Relaxed structures from a DFT study of Cr on Hf's site in HfO2 (P42/nmc)

They can include metastable forms and reference structures, such as a clean host or a free molecule. Learned potentials proposed many of the starting structures, and made any amorphous part.

A periodic cell (1 Cr, 19 Hf and 40 O atoms, net moment 2 μB), relaxed in DD-RSH-CAM:
60
Lattice="3.5764 7.1528 -5.2019 3.5764 7.1528 5.2019 7.1528 -3.5764 -5.2019" pbc="T T T"
O 9.881 2.797 -8.067
O 8.028 4.425 -7.55
Hf 6.292 4.455 -6.538
Hf 9.898 4.467 -6.474
O 9.828 2.618 -5.465
O 6.275 2.745 -5.466
O 6.254 6.213 -5.518
O 9.81 6.312 -5.469
O 13.368 9.852 -5.456
O 7.958 0.895 -4.951
O 8.143 4.467 -4.951
O 4.308 4.422 -4.947
O 11.739 8.002 -4.94
O 7.968 8.068 -4.877
Hf 8.067 -0.881 -3.921
Hf 4.485 2.667 -3.888
Hf 8.047 2.68 -3.898
Hf 4.479 6.2 -3.92
Hf 8.027 6.241 -3.918
Hf 11.564 6.25 -3.883
Hf 11.625 9.833 -3.901
Hf 8.04 9.893 -3.917
O 6.253 5.986 -2.969
O 6.264 10.108 -2.972
O 6.314 -1.063 -2.86
O 2.661 2.592 -2.932
O 9.836 2.586 -2.857
O 6.258 2.779 -2.856
O 9.783 6.426 -2.86
O 9.793 9.716 -2.866
O 4.52 0.881 -2.29
O 7.982 0.913 -2.337
O 4.409 4.435 -2.334
O 8.116 4.451 -2.339
O 11.645 8.09 -2.35
O 8.112 11.657 -2.334
O 4.719 8.043 -2.225
O 7.802 8.049 -2.222
Hf 2.682 0.891 -1.31
Hf 6.274 0.921 -1.269
Hf 9.824 4.437 -1.267
Hf 2.65 4.482 -1.334
Hf 6.262 4.523 -1.342
Cr 6.258 8.044 -1.287
Hf 9.774 8.05 -1.27
Hf 6.262 11.567 -1.343
O 6.266 6.489 -0.379
O 6.265 9.601 -0.381
O 2.696 2.723 -0.317
O 6.308 2.659 -0.254
O 9.868 6.201 -0.269
O 0.978 0.871 0.323
O 4.64 4.517 0.254
O 7.938 4.51 0.261
O 8.303 8.04 0.358
O 4.229 8.05 0.352
Hf 4.459 6.271 1.317
Hf 8.108 6.262 1.317
O 6.284 6.348 2.27
O 4.423 8.058 2.91

A periodic cell (1 Cr, 19 Hf and 40 O atoms, charge -1, net moment 3 μB), relaxed in DD-RSH-CAM:
60
Lattice="3.5764 7.1528 -5.2019 3.5764 7.1528 5.2019 7.1528 -3.5764 -5.2019" pbc="T T T"
O 9.87 2.756 -8.069
O 8.052 4.46 -7.493
Hf 10.01 4.472 -6.587
Hf 6.317 4.452 -6.422
O 6.213 2.629 -5.482
O 9.886 2.733 -5.482
O 9.886 6.204 -5.482
O 6.258 6.309 -5.52
O 13.414 9.808 -5.467
O 8.145 0.908 -4.881
O 4.501 4.485 -4.95
O 7.957 4.456 -4.882
O 8.105 8.025 -4.919
O 11.557 8.058 -4.874
Hf 8.113 -0.881 -3.891
Hf 4.444 2.712 -3.927
Hf 8.05 2.683 -3.853
Hf 7.982 6.245 -3.889
Hf 4.479 6.278 -3.929
Hf 11.588 6.264 -3.911
Hf 8.04 9.814 -3.934
Hf 11.624 9.833 -3.873
O 6.219 5.921 -2.999
O 6.301 10.167 -2.998
O 6.316 -0.996 -2.885
O 2.653 2.559 -2.935
O 9.863 2.631 -2.894
O 6.236 2.73 -2.895
O 9.781 6.356 -2.885
O 9.8 9.755 -2.867
O 4.543 0.868 -2.328
O 8.004 0.947 -2.282
O 4.357 4.367 -2.334
O 8.095 4.415 -2.282
O 7.825 8.032 -2.303
O 4.696 8.051 -2.302
O 11.621 8.05 -2.291
O 8.165 11.721 -2.335
Hf 2.687 0.894 -1.424
Hf 6.2 4.469 -1.385
Hf 9.662 8.042 -1.387
Hf 6.32 11.622 -1.383
Hf 6.274 0.902 -1.22
Hf 2.629 4.488 -1.222
Hf 9.824 4.46 -1.22
Cr 6.26 8.044 -0.963
O 2.688 2.631 -0.318
O 6.265 2.708 -0.265
O 6.255 6.192 -0.339
O 9.792 6.311 -0.279
O 6.27 9.898 -0.34
O 0.841 0.914 0.284
O 4.445 4.453 0.253
O 8.121 4.457 0.329
O 4.583 8.05 0.264
O 7.942 8.043 0.262
Hf 4.5 6.228 1.273
Hf 8.086 6.253 1.29
O 6.291 6.377 2.268
O 4.404 8.067 2.877

A periodic cell (1 Cr, 19 Hf and 40 O atoms, charge -2, net moment 4 μB), relaxed in DD-RSH-CAM:
60
Lattice="3.5764 7.1528 -5.2019 3.5764 7.1528 5.2019 7.1528 -3.5764 -5.2019" pbc="T T T"
O 9.887 2.707 -8.074
O 8.118 4.508 -7.495
Hf 10.001 4.484 -6.55
Hf 6.376 4.465 -6.441
O 9.686 6.266 -5.559
O 6.205 2.638 -5.518
O 9.657 2.716 -5.526
O 6.222 6.323 -5.497
O 13.295 9.75 -5.481
O 8.005 8.107 -5.036
O 8.034 0.87 -4.858
O 4.505 4.479 -4.932
O 7.882 4.48 -4.842
O 11.311 8.079 -4.803
Hf 8.092 6.344 -3.969
Hf 8.159 -0.936 -3.886
Hf 4.489 2.682 -3.943
Hf 8.101 2.69 -3.866
Hf 4.555 6.249 -3.86
Hf 11.659 6.274 -3.898
Hf 8.144 9.828 -3.888
Hf 11.702 9.864 -3.889
O 6.339 6.019 -2.956
O 6.345 10.062 -2.95
O 6.347 -0.937 -2.92
O 2.714 2.578 -2.894
O 9.902 2.624 -2.898
O 6.246 2.672 -2.914
O 9.834 6.166 -2.904
O 9.914 9.901 -2.87
O 8.156 8.065 -2.53
O 4.555 0.87 -2.408
O 4.426 4.443 -2.303
O 4.63 8.033 -2.317
O 11.642 7.988 -2.294
O 8.192 11.691 -2.321
O 8.066 0.947 -2.243
O 8.099 4.283 -2.25
Hf 2.777 0.889 -1.404
Hf 6.282 4.52 -1.373
Hf 9.796 8.027 -1.363
Hf 6.377 11.604 -1.394
Hf 6.296 0.963 -1.274
Hf 9.873 4.427 -1.27
Hf 2.664 4.471 -1.201
Cr 6.315 8.057 -1.095
O 2.522 2.611 -0.321
O 6.139 2.771 -0.292
O 9.737 6.273 -0.335
O 6.126 6.161 -0.233
O 6.119 9.981 -0.216
O 7.979 8.056 0.207
O 0.708 0.854 0.341
O 4.244 4.47 0.324
O 8.063 4.474 0.311
O 4.237 8.054 0.364
Hf 4.568 6.254 1.312
Hf 8.142 6.275 1.284
O 6.349 6.329 2.312
O 4.5 7.989 2.924

A periodic cell (1 Cr, 19 Hf and 40 O atoms, charge -3, net moment 3 μB), relaxed in DD-RSH-CAM:
60
Lattice="3.5764 7.1528 -5.2019 3.5764 7.1528 5.2019 7.1528 -3.5764 -5.2019" pbc="T T T"
O 9.829 2.196 -8.324
O 8.21 4.413 -7.618
Hf 6.318 4.472 -6.486
Hf 9.848 4.698 -6.385
O 9.557 2.741 -5.743
O 13.695 9.732 -5.666
O 6.492 2.676 -5.566
O 6.11 6.237 -5.481
O 9.67 6.48 -5.326
O 8.028 4.604 -4.961
O 11.688 8.067 -4.992
O 8.027 0.819 -4.894
O 4.604 4.306 -4.881
O 7.688 8.047 -4.73
Hf 8.107 2.725 -4.014
Hf 4.488 6.223 -3.996
Hf 11.616 6.263 -3.93
Hf 8.004 9.848 -3.889
Hf 8.085 -0.946 -3.848
Hf 11.561 9.777 -3.814
Hf 4.413 2.61 -3.695
Hf 8.047 6.324 -3.733
O 9.914 2.955 -3.143
O 6.348 2.632 -2.909
O 6.207 6.014 -2.876
O 9.901 5.994 -2.864
O 9.791 10.119 -2.918
O 6.271 -0.745 -2.801
O 2.567 2.711 -2.741
O 6.271 9.777 -2.743
O 4.227 7.808 -2.504
O 8.26 1.097 -2.381
O 8.272 7.989 -2.359
O 11.437 8.025 -2.363
O 8.045 4.417 -2.313
O 8.022 11.733 -2.283
O 4.471 4.24 -2.195
O 4.503 1.131 -2.083
Hf 6.468 0.949 -1.415
Hf 9.908 4.348 -1.434
Hf 2.607 4.484 -1.336
Hf 6.272 4.481 -1.309
Cr 5.673 8.42 -1.275
Hf 2.72 0.927 -1.16
Hf 6.323 11.421 -1.16
Hf 9.785 7.965 -1.1
O 6.166 2.63 -0.228
O 2.636 2.735 -0.167
O 9.836 6.111 -0.238
O 6.357 6.106 -0.086
O 6.394 9.739 0.005
O 8.19 4.273 0.208
O 0.945 0.917 0.255
O 4.308 4.536 0.335
O 4.354 7.995 0.262
O 8.356 7.994 0.52
Hf 8.106 6.074 1.195
Hf 4.673 6.247 1.404
O 6.459 6.212 2.432
O 4.617 7.921 2.864

A periodic cell (1 Cr, 19 Hf and 40 O atoms, charge -4, net moment 4 μB), relaxed in DD-RSH-CAM:
60
Lattice="3.5764 7.1528 -5.2019 3.5764 7.1528 5.2019 7.1528 -3.5764 -5.2019" pbc="T T T"
O 9.835 2.712 -8.178
O 8.071 4.528 -7.474
Hf 9.888 4.423 -6.554
Hf 6.276 4.402 -6.467
O 6.197 2.599 -5.564
O 9.491 2.688 -5.603
O 9.648 6.22 -5.612
O 13.175 9.723 -5.562
O 6.262 6.201 -5.312
O 8.126 8.064 -5.061
O 8.002 0.816 -4.872
O 11.549 7.89 -4.91
O 4.421 4.407 -4.787
O 7.858 4.456 -4.823
Hf 8.084 -1.127 -4.036
Hf 4.356 2.441 -4.027
Hf 11.777 6.034 -3.953
Hf 11.602 9.746 -3.957
Hf 8.006 2.622 -3.895
Hf 8.111 6.283 -3.944
Hf 7.935 9.773 -3.898
Hf 4.597 6.175 -3.763
O 6.304 -0.802 -2.966
O 9.844 2.848 -2.997
O 9.889 6.198 -2.967
O 9.776 10.16 -3.017
O 6.117 2.667 -2.946
O 2.715 3.032 -2.901
O 6.191 10.186 -2.934
O 6.388 6.246 -2.725
O 8.206 8.135 -2.461
O 4.378 0.902 -2.372
O 4.447 8.056 -2.448
O 8.017 4.42 -2.269
O 11.542 8.267 -2.312
O 8.021 1.166 -2.238
O 4.502 4.777 -2.105
O 8 11.816 -2.14
Cr 6.321 7.974 -1.618
Hf 6.22 0.9 -1.379
Hf 9.841 4.31 -1.356
Hf 2.633 4.492 -1.3
Hf 9.854 7.894 -1.265
Hf 6.198 11.485 -1.26
Hf 2.674 0.76 -1.161
Hf 6.306 4.533 -1.215
O 10.09 6.106 -0.417
O 2.578 2.631 -0.345
O 6.295 2.694 -0.322
O 6.266 9.658 -0.328
O 6.234 6.122 0.019
O 0.763 0.645 0.145
O 8.311 7.825 0.239
O 4.154 7.913 0.25
O 8.14 4.482 0.313
O 4.248 4.474 0.388
Hf 7.958 6.205 1.402
Hf 4.584 6.252 1.402
O 6.279 6.188 2.573
O 4.56 8.065 2.85

A periodic cell (1 Cr, 19 Hf and 40 O atoms, charge -4, net moment 2 μB), relaxed in DD-RSH-CAM:
60
Lattice="3.5764 7.1528 -5.2019 3.5764 7.1528 5.2019 7.1528 -3.5764 -5.2019" pbc="T T T"
O 9.836 2.712 -8.179
O 8.072 4.528 -7.474
Hf 9.889 4.422 -6.554
Hf 6.276 4.402 -6.468
O 6.197 2.599 -5.564
O 9.493 2.687 -5.603
O 9.65 6.219 -5.611
O 13.172 9.724 -5.565
O 6.262 6.197 -5.308
O 8.126 8.062 -5.059
O 8 0.815 -4.873
O 11.549 7.891 -4.91
O 4.419 4.408 -4.787
O 7.861 4.455 -4.824
Hf 8.085 -1.127 -4.036
Hf 4.355 2.443 -4.028
Hf 11.778 6.033 -3.957
Hf 11.602 9.745 -3.958
Hf 8.005 2.621 -3.896
Hf 8.112 6.279 -3.94
Hf 7.936 9.772 -3.898
Hf 4.598 6.176 -3.761
O 6.303 -0.801 -2.966
O 9.844 2.848 -2.998
O 9.891 6.199 -2.966
O 9.774 10.163 -3.018
O 6.117 2.67 -2.947
O 2.715 3.037 -2.905
O 6.192 10.186 -2.936
O 6.388 6.249 -2.721
O 8.206 8.136 -2.462
O 4.376 0.905 -2.371
O 4.447 8.057 -2.45
O 8.019 4.425 -2.271
O 11.541 8.27 -2.312
O 8.019 1.165 -2.24
O 4.503 4.776 -2.105
O 8 11.82 -2.139
Cr 6.321 7.969 -1.601
Hf 6.219 0.898 -1.38
Hf 9.844 4.311 -1.358
Hf 2.633 4.492 -1.303
Hf 9.853 7.893 -1.265
Hf 6.197 11.486 -1.261
Hf 2.674 0.758 -1.155
Hf 6.307 4.531 -1.215
O 10.088 6.105 -0.415
O 2.577 2.631 -0.347
O 6.294 2.693 -0.323
O 6.265 9.661 -0.329
O 6.233 6.121 0.019
O 0.762 0.643 0.144
O 8.309 7.825 0.238
O 4.156 7.911 0.248
O 8.136 4.482 0.312
O 4.251 4.472 0.388
Hf 4.584 6.249 1.402
Hf 7.958 6.204 1.402
O 6.281 6.189 2.573
O 4.563 8.064 2.849

A periodic cell (1 Cr, 19 Hf and 40 O atoms, charge -3, net moment 5 μB), relaxed in DD-RSH-CAM:
60
Lattice="3.5764 7.1528 -5.2019 3.5764 7.1528 5.2019 7.1528 -3.5764 -5.2019" pbc="T T T"
O 9.805 2.55 -8.087
O 8.128 4.561 -7.481
Hf 9.941 4.5 -6.524
Hf 6.36 4.456 -6.424
O 6.402 2.627 -5.542
O 9.658 2.738 -5.544
O 6.316 6.311 -5.48
O 9.711 6.276 -5.545
O 13.449 9.699 -5.47
O 8.045 8.134 -5.027
O 4.664 4.429 -4.923
O 8.139 0.863 -4.822
O 7.926 4.499 -4.817
O 11.296 8.064 -4.813
Hf 8.076 -1.009 -3.968
Hf 8.038 6.371 -3.971
Hf 4.39 2.656 -3.905
Hf 8.054 2.682 -3.861
Hf 4.467 6.224 -3.895
Hf 11.611 6.247 -3.894
Hf 11.638 9.832 -3.902
Hf 8.083 9.866 -3.895
O 6.261 10.051 -2.951
O 6.331 -0.737 -2.911
O 6.196 2.659 -2.92
O 9.907 2.699 -2.918
O 6.278 6.046 -2.943
O 9.776 6.087 -2.909
O 9.889 9.988 -2.891
O 2.646 2.619 -2.835
O 4.373 8.009 -2.537
O 8.184 8.09 -2.549
O 4.462 0.919 -2.364
O 4.387 4.428 -2.315
O 11.56 7.956 -2.28
O 8.148 11.676 -2.319
O 8.069 1.104 -2.187
O 8.034 4.248 -2.192
Hf 6.197 4.526 -1.389
Hf 6.34 11.564 -1.394
Hf 2.694 0.892 -1.349
Hf 6.257 0.972 -1.308
Hf 9.848 4.385 -1.309
Cr 6.276 8.044 -1.273
Hf 9.753 8.01 -1.312
Hf 2.598 4.486 -1.216
O 2.596 2.629 -0.288
O 6.189 2.81 -0.274
O 9.934 6.233 -0.336
O 6.311 6.04 -0.084
O 6.185 10.054 -0.09
O 0.868 0.802 0.181
O 4.253 4.511 0.289
O 4.293 8.042 0.293
O 8.212 8.044 0.287
O 8.338 4.447 0.374
Hf 4.574 6.278 1.308
Hf 8.08 6.263 1.305
O 6.316 6.318 2.374
O 4.495 8.015 2.842

A periodic cell (20 Hf and 40 O atoms), relaxed in DD-RSH-CAM:
60
Lattice="3.5764 7.1528 -5.2019 3.5764 7.1528 5.2019 7.1528 -3.5764 -5.2019" pbc="T T T"
O 9.823 2.746 -8.052
O 8.051 4.565 -7.498
Hf 6.258 4.484 -6.483
Hf 9.838 4.482 -6.47
O 6.21 2.7 -5.456
O 9.825 2.699 -5.45
O 6.248 6.275 -5.455
O 9.787 6.279 -5.452
O 13.372 9.853 -5.452
O 8.014 0.925 -4.898
O 4.438 4.5 -4.902
O 8.018 4.476 -4.901
O 8.008 8.076 -4.894
O 11.598 8.052 -4.9
Hf 8.05 -0.882 -3.891
Hf 4.472 2.692 -3.896
Hf 8.047 2.697 -3.856
Hf 4.47 6.273 -3.859
Hf 8.05 6.267 -3.895
Hf 11.623 6.271 -3.851
Hf 8.049 9.848 -3.856
Hf 11.626 9.844 -3.889
O 6.265 -0.813 -2.853
O 2.692 2.767 -2.854
O 6.246 2.751 -2.852
O 9.845 2.769 -2.853
O 6.269 6.35 -2.859
O 6.246 9.899 -2.85
O 9.845 9.919 -2.852
O 9.822 6.323 -2.849
O 4.462 0.956 -2.296
O 8.05 0.982 -2.295
O 8.038 4.531 -2.298
O 4.476 4.56 -2.297
O 4.464 8.107 -2.294
O 8.052 8.141 -2.287
O 11.617 8.104 -2.3
O 8.038 11.677 -2.303
Hf 2.687 0.91 -1.266
Hf 6.259 0.904 -1.281
Hf 2.687 4.485 -1.281
Hf 6.259 4.476 -1.265
Hf 9.837 4.483 -1.279
Hf 6.259 8.059 -1.281
Hf 9.838 8.056 -1.266
Hf 6.262 11.633 -1.268
O 2.632 2.705 -0.251
O 6.209 6.278 -0.258
O 6.245 2.694 -0.246
O 9.825 6.274 -0.245
O 6.249 9.852 -0.248
O 0.867 0.904 0.305
O 4.441 4.475 0.3
O 8.017 4.496 0.306
O 8.019 8.05 0.303
O 4.439 8.076 0.308
Hf 4.472 6.267 1.304
Hf 8.05 6.268 1.342
O 6.247 6.319 2.344
O 4.478 8.136 2.91

A periodic cell (1 Cr, 19 Hf and 40 O atoms, charge -4, net moment 4 μB), relaxed in HSE06:
60
Lattice="3.5764 7.1528 -5.2019 3.5764 7.1528 5.2019 7.1528 -3.5764 -5.2019" pbc="T T T"
O 9.834 2.714 -8.178
O 8.07 4.528 -7.475
Hf 9.892 4.425 -6.558
Hf 6.274 4.399 -6.463
O 6.196 2.593 -5.559
O 9.488 2.692 -5.601
O 9.65 6.22 -5.606
O 13.175 9.725 -5.557
O 6.261 6.2 -5.305
O 8.125 8.062 -5.062
O 8.002 0.814 -4.875
O 11.55 7.885 -4.911
O 4.413 4.402 -4.79
O 7.86 4.458 -4.826
Hf 8.087 -1.132 -4.034
Hf 4.358 2.437 -4.03
Hf 11.776 6.032 -3.954
Hf 11.596 9.744 -3.959
Hf 8.001 2.624 -3.896
Hf 8.116 6.283 -3.939
Hf 7.934 9.773 -3.902
Hf 4.6 6.169 -3.763
O 6.306 -0.798 -2.963
O 9.844 2.849 -3
O 9.893 6.195 -2.96
O 9.77 10.169 -3.015
O 6.112 2.674 -2.941
O 2.717 3.031 -2.903
O 6.19 10.198 -2.935
O 6.391 6.242 -2.72
O 8.205 8.136 -2.462
O 4.374 0.904 -2.375
O 4.456 8.054 -2.445
O 8.014 4.422 -2.272
O 11.543 8.272 -2.315
O 8.022 1.17 -2.242
O 4.503 4.776 -2.104
O 7.996 11.823 -2.141
Cr 6.326 7.973 -1.63
Hf 6.221 0.901 -1.383
Hf 9.841 4.309 -1.359
Hf 2.633 4.493 -1.299
Hf 9.855 7.89 -1.27
Hf 6.196 11.486 -1.256
Hf 2.674 0.758 -1.156
Hf 6.305 4.532 -1.206
O 10.092 6.105 -0.411
O 2.578 2.63 -0.344
O 6.294 2.693 -0.319
O 6.263 9.643 -0.338
O 6.237 6.135 0.016
O 0.765 0.64 0.144
O 8.308 7.821 0.231
O 4.16 7.91 0.245
O 8.145 4.486 0.311
O 4.24 4.479 0.384
Hf 7.956 6.205 1.406
Hf 4.59 6.251 1.401
O 6.279 6.189 2.58
O 4.564 8.068 2.849

A periodic cell (1 Cr, 19 Hf and 40 O atoms, charge -4, net moment 4 μB), relaxed in DD-RSH-CAM:
60
Lattice="3.5764 7.1528 -5.2019 3.5764 7.1528 5.2019 7.1528 -3.5764 -5.2019" pbc="T T T"
O 9.843 2.706 -8.165
O 8.082 4.552 -7.468
Hf 6.276 4.404 -6.46
Hf 9.89 4.414 -6.533
O 6.2 2.588 -5.588
O 9.458 2.696 -5.603
O 9.674 6.218 -5.606
O 13.191 9.713 -5.533
O 6.264 6.204 -5.303
O 8.136 8.046 -5.108
O 8.026 0.805 -4.866
O 11.494 7.925 -4.89
O 4.453 4.394 -4.758
O 7.858 4.464 -4.819
Hf 8.073 -1.128 -4.039
Hf 4.325 2.414 -4.028
Hf 11.766 6.039 -3.961
Hf 8.119 6.298 -3.972
Hf 7.985 9.774 -3.973
Hf 8.012 2.631 -3.89
Hf 11.62 9.759 -3.94
Hf 4.61 6.153 -3.755
O 9.774 10.245 -3.054
O 6.307 -0.771 -2.973
O 6.118 2.592 -2.97
O 9.842 2.853 -2.986
O 2.696 3.025 -2.863
O 9.868 6.17 -2.944
O 6.238 10.099 -2.872
O 6.418 6.2 -2.71
O 4.432 8.056 -2.451
O 8.264 8.159 -2.51
O 4.359 0.892 -2.387
O 8.005 4.34 -2.259
O 11.525 8.298 -2.3
O 8.052 1.135 -2.242
O 4.503 4.774 -2.078
O 7.991 11.861 -2.106
Cr 6.344 8.135 -2.015
Hf 6.224 0.906 -1.414
Hf 9.834 4.301 -1.35
Hf 2.624 4.484 -1.272
Hf 2.664 0.749 -1.167
Hf 6.315 4.559 -1.209
Hf 9.859 7.877 -1.247
Hf 6.207 11.492 -1.237
O 10.137 6.096 -0.41
O 2.59 2.607 -0.313
O 6.204 2.719 -0.334
O 6.234 9.722 -0.26
O 6.225 6.065 0.086
O 0.776 0.632 0.152
O 8.309 7.805 0.221
O 8.181 4.488 0.303
O 4.15 7.902 0.267
O 4.143 4.496 0.422
Hf 7.936 6.208 1.416
Hf 4.582 6.252 1.429
O 6.275 6.2 2.607
O 4.56 8.066 2.851

A periodic cell (1 Cr, 19 Hf and 40 O atoms, charge -4, atomic moments summing to 3.5 μB), relaxed in r2SCAN:
60
Lattice="3.5764 7.1528 -5.2019 3.5764 7.1528 5.2019 7.1528 -3.5764 -5.2019" pbc="T T T"
O 9.84 2.718 -8.192
O 8.078 4.533 -7.457
Hf 9.908 4.421 -6.565
Hf 6.283 4.406 -6.463
O 6.192 2.6 -5.578
O 9.485 2.691 -5.618
O 9.649 6.22 -5.621
O 13.178 9.708 -5.574
O 6.252 6.203 -5.322
O 8.115 8.062 -5.035
O 7.993 0.818 -4.868
O 11.547 7.886 -4.898
O 4.417 4.398 -4.777
O 7.857 4.455 -4.811
Hf 8.066 -1.114 -4.042
Hf 4.363 2.437 -4.026
Hf 11.776 6.034 -3.951
Hf 11.608 9.741 -3.959
Hf 8.005 2.621 -3.902
Hf 8.115 6.273 -3.944
Hf 7.952 9.787 -3.903
Hf 4.595 6.158 -3.769
O 6.301 -0.801 -2.975
O 6.12 2.672 -2.957
O 9.84 2.849 -3.008
O 9.893 6.204 -2.979
O 6.191 10.163 -2.957
O 9.782 10.179 -3.031
O 2.718 3.04 -2.91
O 6.388 6.264 -2.747
O 8.181 8.148 -2.45
O 4.383 0.912 -2.366
O 4.486 8.067 -2.438
O 8.023 4.428 -2.259
O 11.536 8.28 -2.303
O 8.016 1.16 -2.24
O 4.502 4.78 -2.094
O 7.997 11.817 -2.133
Cr 6.329 7.952 -1.54
Hf 6.217 0.898 -1.378
Hf 9.847 4.296 -1.354
Hf 2.629 4.488 -1.297
Hf 9.84 7.895 -1.277
Hf 6.194 11.467 -1.27
Hf 2.673 0.761 -1.177
Hf 6.309 4.535 -1.219
O 2.57 2.628 -0.351
O 10.095 6.104 -0.434
O 6.294 2.698 -0.332
O 6.264 9.649 -0.328
O 6.233 6.118 0.016
O 0.766 0.647 0.17
O 8.324 7.818 0.248
O 8.152 4.477 0.326
O 4.147 7.913 0.255
O 4.235 4.482 0.395
Hf 7.953 6.199 1.406
Hf 4.585 6.256 1.399
O 6.275 6.183 2.569
O 4.553 8.077 2.855
